Relaxed structures: TaMo7

In TaMo7, every Ta atom was replaced by Al, Ti or Nb. Each began in the structure of TaMo7, and the atoms and the lattice relaxed within its symmetry.

TaMo7 (P4/mmm), relaxed in AM05 (VASP):
{"group": "P4/mmm", "cell": {"a": 4.439, "c": 6.286}, "sites": [["Mo", "1b", 0, 0, 0.5], ["Mo", "1c", 0.5, 0.5, 0], ["Mo", "1d", 0.5, 0.5, 0.5], ["Mo", "4i", 0, 0.5, 0.2528], ["Ta", "1a", 0, 0, 0]]}

TaMo7 (P4/mmm), relaxed in SCAN+rVV10 (VASP):
{"group": "P4/mmm", "cell": {"a": 4.466, "c": 6.314}, "sites": [["Mo", "1b", 0, 0, 0.5], ["Mo", "1c", 0.5, 0.5, 0], ["Mo", "1d", 0.5, 0.5, 0.5], ["Mo", "4i", 0, 0.5, 0.2518], ["Ta", "1a", 0, 0, 0]]}

TaMo7 (P4/mmm), relaxed in r2SCAN+D3(BJ)+SOC (our DFT code):
{"group": "P4/mmm", "cell": {"a": 4.458, "c": 6.312}, "sites": [["Mo", "1b", 0, 0, 0.5], ["Mo", "1c", 0.5, 0.5, 0], ["Mo", "1d", 0.5, 0.5, 0.5], ["Mo", "4i", 0, 0.5, 0.2529], ["Ta", "1a", 0, 0, 0]]}

AlMo7 (P4/mmm), relaxed in PBEsol (our DFT code):
{"group": "P4/mmm", "cell": {"a": 4.393, "c": 6.303}, "sites": [["Al", "1a", 0, 0, 0], ["Mo", "1b", 0, 0, 0.5], ["Mo", "1c", 0.5, 0.5, 0], ["Mo", "1d", 0.5, 0.5, 0.5], ["Mo", "4i", 0, 0.5, 0.2553]]}

AlMo7 (P4/mmm), relaxed in AM05 (VASP):
{"group": "P4/mmm", "cell": {"a": 4.385, "c": 6.293}, "sites": [["Al", "1a", 0, 0, 0], ["Mo", "1b", 0, 0, 0.5], ["Mo", "1c", 0.5, 0.5, 0], ["Mo", "1d", 0.5, 0.5, 0.5], ["Mo", "4i", 0, 0.5, 0.2554]]}

AlMo7 (P4/mmm), relaxed in SCAN+rVV10 (VASP):
{"group": "P4/mmm", "cell": {"a": 4.416, "c": 6.308}, "sites": [["Al", "1a", 0, 0, 0], ["Mo", "1b", 0, 0, 0.5], ["Mo", "1c", 0.5, 0.5, 0], ["Mo", "1d", 0.5, 0.5, 0.5], ["Mo", "4i", 0, 0.5, 0.2552]]}

AlMo7 (P4/mmm), relaxed in r2SCAN+D3(BJ)+SOC (our DFT code):
{"group": "P4/mmm", "cell": {"a": 4.403, "c": 6.312}, "sites": [["Al", "1a", 0, 0, 0], ["Mo", "1b", 0, 0, 0.5], ["Mo", "1c", 0.5, 0.5, 0], ["Mo", "1d", 0.5, 0.5, 0.5], ["Mo", "4i", 0, 0.5, 0.2552]]}

AlMo7 (P4/mmm), relaxed in HSE06 (our DFT code):
{"group": "P4/mmm", "cell": {"a": 4.401, "c": 6.321}, "sites": [["Al", "1a", 0, 0, 0], ["Mo", "1b", 0, 0, 0.5], ["Mo", "1c", 0.5, 0.5, 0], ["Mo", "1d", 0.5, 0.5, 0.5], ["Mo", "4i", 0, 0.5, 0.2573]]}

TiMo7 (P4/mmm), relaxed in AM05 (VASP):
{"group": "P4/mmm", "cell": {"a": 4.411, "c": 6.249}, "sites": [["Mo", "1b", 0, 0, 0.5], ["Mo", "1c", 0.5, 0.5, 0], ["Mo", "1d", 0.5, 0.5, 0.5], ["Mo", "4i", 0, 0.5, 0.2511], ["Ti", "1a", 0, 0, 0]]}

TiMo7 (P4/mmm), relaxed in SCAN+rVV10 (VASP):
{"group": "P4/mmm", "cell": {"a": 4.438, "c": 6.293}, "sites": [["Mo", "1b", 0, 0, 0.5], ["Mo", "1c", 0.5, 0.5, 0], ["Mo", "1d", 0.5, 0.5, 0.5], ["Mo", "4i", 0, 0.5, 0.2513], ["Ti", "1a", 0, 0, 0]]}

TiMo7 (P4/mmm), relaxed in r2SCAN+D3(BJ)+SOC (our DFT code):
{"group": "P4/mmm", "cell": {"a": 4.43, "c": 6.274}, "sites": [["Mo", "1b", 0, 0, 0.5], ["Mo", "1c", 0.5, 0.5, 0], ["Mo", "1d", 0.5, 0.5, 0.5], ["Mo", "4i", 0, 0.5, 0.2513], ["Ti", "1a", 0, 0, 0]]}

NbMo7 (P4/mmm), relaxed in AM05 (VASP):
{"group": "P4/mmm", "cell": {"a": 4.44, "c": 6.29}, "sites": [["Mo", "1b", 0, 0, 0.5], ["Mo", "1c", 0.5, 0.5, 0], ["Mo", "1d", 0.5, 0.5, 0.5], ["Mo", "4i", 0, 0.5, 0.2528], ["Nb", "1a", 0, 0, 0]]}

NbMo7 (P4/mmm), relaxed in SCAN+rVV10 (VASP):
{"group": "P4/mmm", "cell": {"a": 4.467, "c": 6.321}, "sites": [["Mo", "1b", 0, 0, 0.5], ["Mo", "1c", 0.5, 0.5, 0], ["Mo", "1d", 0.5, 0.5, 0.5], ["Mo", "4i", 0, 0.5, 0.2519], ["Nb", "1a", 0, 0, 0]]}

NbMo7 (P4/mmm), relaxed in r2SCAN+D3(BJ)+SOC (our DFT code):
{"group": "P4/mmm", "cell": {"a": 4.457, "c": 6.315}, "sites": [["Mo", "1b", 0, 0, 0.5], ["Mo", "1c", 0.5, 0.5, 0], ["Mo", "1d", 0.5, 0.5, 0.5], ["Mo", "4i", 0, 0.5, 0.2525], ["Nb", "1a", 0, 0, 0]]}
